Relaxed structures: TiCuAl2

One point defect at a time was put into TiCuAl2: Ti vacancy; Al-on-Ti antisite; Cu vacancy. The perfect cell has 32 atoms. Its lattice was held, and the atoms relaxed.

A neutral Ti vacancy in TiCuAl2 (P4/mmm), 32-atom cell, relaxed in PBEsol (GPAW):
{"group": "I4/mmm", "cell": {"a": 8.067, "c": 14.108}, "sites": [["Al", "16n", 0, 0.2472, 0.1363], ["Al", "16n", 0, 0.2517, 0.3629], ["Cu", "4d", 0, 0.5, 0.25], ["Cu", "4e", 0, 0, 0.2529], ["Cu", "8f", 0.25, 0.25, 0.25], ["Ti", "2b", 0, 0, 0.5], ["Ti", "4c", 0, 0.5, 0], ["Ti", "8h", 0.2488, 0.2488, 0]]}

A neutral Al-on-Ti antisite in TiCuAl2 (P4/mmm), 32-atom cell, relaxed in PBEsol (GPAW):
{"group": "I4/mmm", "cell": {"a": 8.067, "c": 14.108}, "sites": [["Al", "2a", 0, 0, 0], ["Al", "16n", 0, 0.2491, 0.1405], ["Al", "16n", 0, 0.2524, 0.3657], ["Cu", "4d", 0, 0.5, 0.25], ["Cu", "4e", 0, 0, 0.2593], ["Cu", "8f", 0.25, 0.25, 0.25], ["Ti", "2b", 0, 0, 0.5], ["Ti", "4c", 0, 0.5, 0], ["Ti", "8h", 0.2392, 0.2392, 0]]}

A neutral Cu vacancy in TiCuAl2 (P4/mmm), 32-atom cell, relaxed in PBEsol (GPAW):
{"group": "I4/mmm", "cell": {"a": 8.067, "c": 14.108}, "sites": [["Al", "16n", 0, 0.2443, 0.1087], ["Al", "16n", 0, 0.2496, 0.3869], ["Cu", "2b", 0, 0, 0.5], ["Cu", "4c", 0, 0.5, 0], ["Cu", "8h", 0.2476, 0.2476, 0.5], ["Ti", "4d", 0, 0.5, 0.25], ["Ti", "4e", 0, 0, 0.2491], ["Ti", "8f", 0.25, 0.25, 0.25]]}
